Relaxed structures: InGaAsSb

The As and Sb atoms of InGaAsSb were arranged in different patterns on the sites that they share. All patterns used one cell of 16 atoms with 8 of these sites, and the atoms and the lattice relaxed.

InGaAsSb (I-4m2), relaxed in PBE (GPAW):
{"group": "I-4m2", "cell": {"a": 8.75, "c": 12.449}, "sites": [["As", "8i", 0, 0.2492, 0.3664], ["Ga", "2c", 0, 0.5, 0.25], ["Ga", "2d", 0, 0.5, 0.75], ["Ga", "4e", 0, 0, 0.2584], ["In", "8g", 0.2405, 0.2405, 0.5], ["Sb", "8i", 0, 0.2492, 0.8671]]}

InGaAsSb (Pm), relaxed in PBE (GPAW):
{"group": "Pm", "cell": {"a": 7.612, "b": 4.367, "c": 7.614, "beta": 109.78}, "sites": [["As", "1a", 0.6333, 0, 0.8658], ["As", "1b", 0.1168, 0.5, 0.8848], ["Ga", "1a", 0.5048, 0, 0.5135], ["Ga", "1a", 0.9945, 0, 0.9867], ["In", "1b", 0.0046, 0.5, 0.5155], ["In", "1b", 0.4957, 0.5, 0.986], ["Sb", "1a", 0.1336, 0, 0.3656], ["Sb", "1b", 0.6167, 0.5, 0.3821]]}
